Relaxed structures from a DFT study of Ti on Y's site in Y3Al5O12 (Ia-3d)

They can include metastable forms and reference structures, such as a clean host or a free molecule. Learned potentials proposed many of the starting structures, and made any amorphous part.

A periodic cell (Al20O48TiY11, net moment 1 μB), relaxed in HSE06:
80
Lattice="6.0052 6.0052 -6.0052 6.0052 6.0052 6.0052 6.0052 -6.0052 -6.0052" pbc="T T T"
O 11.767 0.567 -10.176
Al 10.564 -0.001 -9.012
Al 14.989 2.981 -8.997
O 13.213 2.362 -8.632
O 9.402 1.202 -8.418
Al 12.011 2.99 -7.504
O 8.413 3.362 -7.217
O 7.795 -0.365 -6.613
O 6.616 -4.219 -6.369
O 11.403 1.791 -6.361
O 12.609 4.211 -6.37
Al 9.006 -1.506 -6.008
Y 9.009 1.498 -6.015
Al 9.01 4.497 -5.996
Y 15.017 4.504 -6.002
Al 6.033 5.99 -5.987
O 6.604 1.794 -5.645
O 10.232 -0.37 -5.431
O 7.808 5.624 -5.367
O 13.8 6.369 -5.403
O 8.401 -2.642 -4.793
O 14.418 2.64 -4.8
O 9.619 3.355 -4.797
Y 6.017 -3.018 -4.498
Al 6.006 3.016 -4.511
Y 12.012 3.009 -4.502
O 6.371 -0.603 -4.217
O 12.379 0.604 -4.22
O 11.618 5.411 -4.209
O 8.643 1.213 -3.61
O 15.407 4.801 -3.6
O 9.255 7.169 -3.574
O 4.802 2.401 -3.371
O 7.208 3.648 -3.382
O 13.226 8.401 -3.371
Al 3.011 -3.005 -3.007
Y 4.502 0 -3.006
Al 7.507 0 -3.006
Y 10.512 -0.001 -3.004
Al 3.011 3.003 -3.005
Al 8.985 3.022 -3.02
Ti 7.509 5.998 -3
Al 10.458 6.005 -3.005
Y 13.511 6.004 -3.005
O 4.802 -2.403 -2.64
O 10.79 2.425 -2.635
O 13.226 3.608 -2.64
O 8.643 -1.213 -2.402
O 2.639 1.212 -2.403
O 9.256 4.839 -2.437
O 6.372 0.602 -1.793
O 5.761 5.437 -1.841
O 11.618 6.599 -1.802
Y 6.015 3.014 -1.515
Al 12.015 3.002 -1.499
Y 12.01 9.001 -1.505
O 8.4 2.641 -1.219
O 3.617 3.374 -1.215
O 9.618 8.653 -1.216
O 7.808 6.382 -0.65
O 4.21 -0.369 -0.605
O 10.232 0.369 -0.579
O 11.399 4.214 -0.375
Al 5.999 0 -0.001
Y 2.993 1.488 0.011
Al 9.007 1.505 -0.003
Y 9.002 4.515 -0.014
Al 6.032 6.019 -0.023
Al 12.004 6.004 -0.004
Al 9.01 7.511 -0.017
O 5.394 1.79 0.369
O 6.616 4.217 0.357
O 11.403 10.219 0.352
O 10.214 6.372 0.598
O 9.622 2.629 1.21
Al 6.01 3.002 1.494
O 8.643 4.791 2.396
O 4.784 3.578 2.63
Al 7.509 6.005 2.999
O 6.373 5.4 4.212

A periodic cell (Al20O48TiY11, charge -1, net moment 2 μB), relaxed in HSE06:
80
Lattice="6.0052 6.0052 -6.0052 6.0052 6.0052 6.0052 6.0052 -6.0052 -6.0052" pbc="T T T"
O 11.664 0.636 -10.219
Al 10.559 -0.001 -9.011
O 13.239 2.435 -8.627
O 9.389 1.204 -8.415
Al 12.019 2.999 -7.507
O 8.411 3.356 -7.22
O 7.799 -0.363 -6.617
O 6.617 -4.215 -6.386
O 11.398 1.793 -6.373
O 12.611 4.213 -6.362
Al 9.009 -1.505 -6.015
Y 9.015 1.498 -6.011
Al 9.002 4.5 -6.005
Y 15.02 4.505 -6.006
Al 6.02 6.003 -5.982
O 6.606 1.791 -5.653
O 10.224 -0.37 -5.414
O 7.782 5.62 -5.44
O 13.804 6.367 -5.399
O 8.4 -2.625 -4.797
O 14.416 2.647 -4.798
O 9.623 3.366 -4.799
Y 6.025 -3.047 -4.491
Al 6.015 3.007 -4.509
Y 12.007 3.004 -4.504
O 6.374 -0.59 -4.218
O 12.368 0.609 -4.213
O 11.633 5.408 -4.21
O 8.654 1.206 -3.616
O 15.394 4.799 -3.603
O 9.357 7.213 -3.643
O 4.799 2.402 -3.374
O 7.234 3.578 -3.388
O 13.222 8.398 -3.368
Al 3.011 -3.005 -3.01
Y 4.504 -0.001 -3.005
Al 7.513 0 -3.006
Y 10.511 -0.001 -3.006
Al 3.011 3.003 -3.001
Al 8.998 3.028 -3.007
Ti 7.508 5.996 -2.998
Al 10.463 6.005 -3.005
Y 13.513 6.004 -3.005
Al 8.996 8.981 -3.004
O 4.798 -2.403 -2.637
O 10.798 2.408 -2.636
O 13.222 3.611 -2.644
O 8.655 -1.205 -2.395
O 2.637 1.212 -2.416
O 9.36 4.794 -2.367
O 6.374 0.589 -1.793
O 5.656 5.366 -1.795
O 11.633 6.601 -1.8
Y 6.025 3.045 -1.52
Al 12.012 3.009 -1.501
Y 12.006 9.005 -1.506
O 8.399 2.623 -1.215
O 3.597 3.356 -1.211
O 9.623 8.642 -1.213
O 4.213 -0.369 -0.603
O 10.224 0.369 -0.596
O 7.782 6.387 -0.58
O 11.419 4.21 -0.357
Al 6 0.004 -0.002
Y 2.985 1.483 0.041
Al 9.009 1.503 0.004
Y 8.991 4.519 -0.046
Al 6.018 6.006 -0.029
Al 12.005 6 -0.004
Al 9.001 7.508 -0.008
O 5.413 1.793 0.351
O 6.617 4.213 0.375
O 11.398 10.217 0.361
O 10.217 6.373 0.597
O 9.603 2.648 1.205
Al 6.007 2.995 1.496
O 8.642 4.792 2.41
O 4.792 3.595 2.63
Al 7.503 6.004 2.999
O 6.361 5.394 4.204

A periodic cell (Al20O48TiY11, charge +1), relaxed in DD-RSH-CAM:
80
Lattice="6.0052 6.0052 -6.0052 6.0052 6.0052 6.0052 6.0052 -6.0052 -6.0052" pbc="T T T"
O 11.845 0.487 -10.208
Al 9.026 -2.979 -9.017
Al 10.606 -0.003 -9.015
Al 14.927 3.01 -8.989
O 13.188 2.594 -8.652
O 9.441 1.193 -8.437
Al 11.984 3.04 -7.508
O 8.422 3.351 -7.225
O 7.793 -0.358 -6.622
O 6.608 -4.229 -6.369
O 11.438 1.788 -6.393
O 12.561 4.236 -6.345
Al 9.014 -1.498 -6.033
Y 9.033 1.483 -6.048
Al 9.046 4.457 -6.02
Y 14.983 4.512 -6.025
Al 11.984 6.009 -5.994
O 6.584 1.795 -5.668
O 10.252 -0.367 -5.502
O 13.785 6.381 -5.417
O 7.795 5.531 -5.312
O 8.43 -2.639 -4.823
O 14.454 2.676 -4.785
O 9.62 3.332 -4.805
Al 5.957 3.001 -4.565
Y 6.037 -2.959 -4.488
Y 12.03 2.994 -4.509
O 6.382 -0.593 -4.222
O 12.345 0.608 -4.187
O 11.58 5.439 -4.202
O 8.632 1.223 -3.598
O 15.434 4.819 -3.58
O 9.058 7.047 -3.588
O 7.209 3.707 -3.488
O 4.828 2.425 -3.365
Ti 7.502 5.647 -3.376
O 13.216 8.405 -3.373
Y 4.5 -0.006 -3.02
Al 7.5 0.003 -3.001
Y 10.504 -0.002 -3.021
Al 9.038 2.966 -3.023
Al 10.404 6.011 -3.019
Y 13.508 6.002 -3.02
O 4.761 -2.382 -2.645
O 10.796 2.448 -2.63
O 13.229 3.604 -2.641
O 9.163 4.819 -2.528
O 8.667 -1.172 -2.406
O 2.644 1.22 -2.417
O 5.948 5.433 -1.975
O 6.356 0.599 -1.796
O 11.568 6.589 -1.822
Y 6.029 2.985 -1.5
Al 12.023 3.01 -1.498
Y 11.979 8.976 -1.53
O 8.396 2.652 -1.24
O 3.621 3.373 -1.228
O 9.572 8.633 -1.227
O 4.173 -0.35 -0.59
O 10.214 0.385 -0.57
O 11.408 4.222 -0.383
O 7.822 6.374 -0.421
Al 11.971 -0.007 -0.049
Y 2.97 1.513 -0.031
Al 8.987 1.518 -0.006
Y 8.967 4.531 0.031
Al 6.083 6.038 -0.005
Al 11.999 6.007 -0.013
Al 9.026 7.518 0.025
O 11.388 10.221 0.316
O 5.377 1.788 0.359
O 6.574 4.198 0.352
O 10.243 6.375 0.608
O 9.602 2.632 1.206
Al 5.99 2.987 1.493
O 8.623 4.799 2.397
O 4.753 3.519 2.624
Al 9.011 3.001 2.991
Al 7.505 6.02 2.995
O 6.37 5.423 4.213

A periodic cell (Al20O48TiY11, net moment 1 μB), relaxed in DD-RSH-CAM:
80
Lattice="6.0052 6.0052 -6.0052 6.0052 6.0052 6.0052 6.0052 -6.0052 -6.0052" pbc="T T T"
O 11.773 0.55 -10.171
Al 10.564 -0.001 -9.011
Al 14.987 2.981 -8.997
O 13.21 2.387 -8.632
O 9.401 1.2 -8.43
Al 12.01 2.994 -7.503
O 8.427 3.357 -7.216
O 7.796 -0.362 -6.601
O 6.6 -4.215 -6.369
O 11.42 1.792 -6.361
O 12.594 4.21 -6.364
Al 9.007 -1.505 -6.011
Y 9.015 1.496 -6.012
Al 9.012 4.497 -6
Y 15.02 4.508 -6.004
Al 6.034 5.991 -5.988
O 6.59 1.795 -5.652
O 10.23 -0.368 -5.448
O 7.811 5.626 -5.393
O 13.801 6.366 -5.416
O 8.416 -2.642 -4.796
O 14.432 2.645 -4.801
O 9.601 3.355 -4.799
Y 6.024 -3.021 -4.495
Al 6.005 3.012 -4.513
Y 12.007 3.006 -4.504
O 6.368 -0.59 -4.216
O 12.377 0.588 -4.216
O 11.621 5.424 -4.206
O 8.644 1.209 -3.595
O 15.406 4.803 -3.587
O 9.248 7.165 -3.556
O 4.805 2.414 -3.367
O 7.205 3.623 -3.382
O 13.225 8.415 -3.367
Al 3.013 -3.005 -3.007
Y 4.505 -0.001 -3.005
Al 7.505 0 -3.005
Y 10.51 -0.001 -3.006
Al 3.013 3.003 -3.004
Al 8.983 3.022 -3.019
Ti 7.508 5.998 -3
Al 10.457 6.005 -3.006
Y 13.514 6.005 -3.006
O 4.804 -2.415 -2.644
O 10.792 2.442 -2.639
O 13.225 3.594 -2.644
O 9.249 4.844 -2.455
O 8.645 -1.209 -2.416
O 2.643 1.209 -2.417
O 6.368 0.589 -1.795
O 5.767 5.454 -1.845
O 11.621 6.585 -1.804
Y 6.024 3.017 -1.514
Al 12.014 3.004 -1.501
Y 12.006 9.003 -1.508
O 8.417 2.64 -1.215
O 3.603 3.368 -1.212
O 9.601 8.655 -1.213
O 4.207 -0.363 -0.591
O 10.23 0.367 -0.563
O 7.811 6.381 -0.624
O 11.413 4.21 -0.369
Al 5.998 0.001 -0.001
Y 2.986 1.489 0.015
Al 9.007 1.503 -0.001
Y 8.992 4.513 -0.019
Al 6.033 6.018 -0.023
Al 12.003 6.003 -0.004
Al 9.011 7.512 -0.013
O 11.419 10.216 0.349
O 5.408 1.793 0.364
O 6.6 4.214 0.358
O 10.211 6.366 0.585
O 9.608 2.635 1.206
Al 6.009 3 1.496
O 8.648 4.794 2.41
O 4.786 3.562 2.633
Al 7.511 6.004 2.999
O 6.37 5.415 4.208

A periodic cell (Al20O48TiY11, charge -1, net moment 2 μB), relaxed in DD-RSH-CAM:
80
Lattice="6.0052 6.0052 -6.0052 6.0052 6.0052 6.0052 6.0052 -6.0052 -6.0052" pbc="T T T"
O 11.66 0.623 -10.22
Al 10.556 -0.001 -9.011
O 13.235 2.46 -8.631
O 9.385 1.202 -8.429
Al 12.018 3.002 -7.507
O 8.426 3.352 -7.218
O 7.802 -0.361 -6.603
O 6.603 -4.212 -6.383
O 11.413 1.796 -6.371
O 12.596 4.212 -6.359
Al 9.008 -1.505 -6.015
Y 9.014 1.497 -6.012
Al 9.004 4.5 -6.008
Y 15.021 4.506 -6.005
Al 6.02 6.003 -5.982
O 6.591 1.793 -5.656
O 7.786 5.624 -5.465
O 10.22 -0.368 -5.429
O 13.807 6.365 -5.413
O 8.414 -2.629 -4.8
O 14.43 2.65 -4.8
O 9.608 3.365 -4.802
Y 6.024 -3.05 -4.49
Al 6.013 3.004 -4.509
Y 12.007 3.005 -4.504
O 6.371 -0.574 -4.215
O 12.364 0.596 -4.209
O 11.636 5.423 -4.209
O 8.657 1.203 -3.603
O 15.39 4.8 -3.588
O 9.361 7.213 -3.63
O 4.8 2.416 -3.37
O 7.23 3.553 -3.384
O 13.219 8.412 -3.366
Y 4.504 -0.001 -3.006
Al 7.513 0 -3.006
Y 10.511 -0.001 -3.006
Al 3.01 3.003 -3.001
Al 8.998 3.027 -3.007
Ti 7.508 5.996 -2.998
Al 10.466 6.005 -3.005
Y 13.513 6.004 -3.005
Al 8.996 8.981 -3.004
O 4.799 -2.417 -2.641
O 10.801 2.422 -2.638
O 13.219 3.597 -2.645
O 8.659 -1.201 -2.409
O 2.639 1.209 -2.432
O 9.363 4.794 -2.38
O 6.371 0.574 -1.796
O 5.653 5.379 -1.795
O 11.636 6.587 -1.801
Y 6.023 3.048 -1.521
Al 12.013 3.008 -1.501
Y 12.006 9.004 -1.506
O 8.414 2.627 -1.212
O 3.581 3.352 -1.208
O 9.608 8.644 -1.21
O 4.213 -0.366 -0.59
O 10.221 0.367 -0.582
O 7.786 6.383 -0.555
O 11.435 4.208 -0.353
Al 6.001 0.004 -0.002
Y 2.987 1.482 0.044
Al 9.009 1.503 0.003
Y 8.994 4.52 -0.048
Al 6.019 6.006 -0.028
Al 12.006 5.999 -0.004
Al 9.003 7.508 -0.005
O 5.429 1.796 0.348
O 6.603 4.21 0.372
O 11.413 10.213 0.36
O 10.216 6.37 0.583
O 9.587 2.651 1.203
Al 6.008 2.995 1.495
O 8.644 4.794 2.425
O 4.796 3.581 2.632
Al 9.015 3.001 2.994
Al 7.503 6.004 2.999
O 6.358 5.408 4.2
